Relaxed structures: In3S4

In In3S4, one In atom in 12 (4-fold site) was replaced by Ti, Pt or Au. All runs used one cell of 28 atoms, in which the atoms and the lattice relaxed.

Ti substituting for In (4-fold site) in In3S4 (I41/amd), 1 in 12, spin-polarized, relaxed in r2SCAN:
{"group": "P-4m2", "cell": {"a": 7.768, "c": 10.963}, "sites": [["In", "1c", 0.5, 0.5, 0.5], ["In", "2g", 0, 0.5, 0.7507], ["In", "4j", 0, 0.2485, 0.3695], ["In", "4k", 0.2436, 0.5, 0.1229], ["S", "4j", 0, 0.2343, 0.615], ["S", "4j", 0, 0.2573, 0.1277], ["S", "4k", 0.2299, 0.5, 0.3659], ["S", "4k", 0.2686, 0.5, 0.8813], ["Ti", "1a", 0, 0, 0]]}

Ti substituting for In (4-fold site) in In3S4 (I41/amd), 1 in 12, spin-polarized, relaxed in PBEsol:
{"group": "P-4m2", "cell": {"a": 7.694, "c": 10.981}, "sites": [["In", "1c", 0.5, 0.5, 0.5], ["In", "2g", 0, 0.5, 0.7506], ["In", "4j", 0, 0.2487, 0.3689], ["In", "4k", 0.2424, 0.5, 0.1217], ["S", "4j", 0, 0.2353, 0.6134], ["S", "4j", 0, 0.2465, 0.1245], ["S", "4k", 0.2295, 0.5, 0.3624], ["S", "4k", 0.2675, 0.5, 0.8819], ["Ti", "1a", 0, 0, 0]]}

Pt substituting for In (4-fold site) in In3S4 (I41/amd), 1 in 12, relaxed in r2SCAN:
{"group": "P-4m2", "cell": {"a": 7.71, "c": 10.864}, "sites": [["In", "1c", 0.5, 0.5, 0.5], ["In", "2g", 0, 0.5, 0.7554], ["In", "4j", 0, 0.2465, 0.3648], ["In", "4k", 0.2336, 0.5, 0.1219], ["Pt", "1a", 0, 0, 0], ["S", "4j", 0, 0.2364, 0.6134], ["S", "4j", 0, 0.2543, 0.1273], ["S", "4k", 0.2334, 0.5, 0.3687], ["S", "4k", 0.273, 0.5, 0.8807]]}

Pt substituting for In (4-fold site) in In3S4 (I41/amd), 1 in 12, relaxed in PBEsol:
{"group": "P-4m2", "cell": {"a": 7.668, "c": 10.811}, "sites": [["In", "1c", 0.5, 0.5, 0.5], ["In", "2g", 0, 0.5, 0.7552], ["In", "4j", 0, 0.2464, 0.3645], ["In", "4k", 0.2331, 0.5, 0.1218], ["Pt", "1a", 0, 0, 0], ["S", "4j", 0, 0.2363, 0.6128], ["S", "4j", 0, 0.2524, 0.1262], ["S", "4k", 0.2326, 0.5, 0.3679], ["S", "4k", 0.2737, 0.5, 0.8809]]}

Au substituting for In (4-fold site) in In3S4 (I41/amd), 1 in 12, relaxed in r2SCAN:
{"group": "P-4m2", "cell": {"a": 7.756, "c": 10.945}, "sites": [["Au", "1a", 0, 0, 0], ["In", "1c", 0.5, 0.5, 0.5], ["In", "2g", 0, 0.5, 0.7541], ["In", "4j", 0, 0.2473, 0.3697], ["In", "4k", 0.2404, 0.5, 0.1232], ["S", "4j", 0, 0.2352, 0.6143], ["S", "4j", 0, 0.2648, 0.1333], ["S", "4k", 0.234, 0.5, 0.3689], ["S", "4k", 0.2723, 0.5, 0.8821]]}

Au substituting for In (4-fold site) in In3S4 (I41/amd), 1 in 12, relaxed in PBEsol:
{"group": "P-4m2", "cell": {"a": 7.712, "c": 10.878}, "sites": [["Au", "1a", 0, 0, 0], ["In", "1c", 0.5, 0.5, 0.5], ["In", "2g", 0, 0.5, 0.7541], ["In", "4j", 0, 0.2471, 0.3689], ["In", "4k", 0.2396, 0.5, 0.1228], ["S", "4j", 0, 0.2351, 0.6138], ["S", "4j", 0, 0.2626, 0.1316], ["S", "4k", 0.233, 0.5, 0.3682], ["S", "4k", 0.2732, 0.5, 0.8819]]}
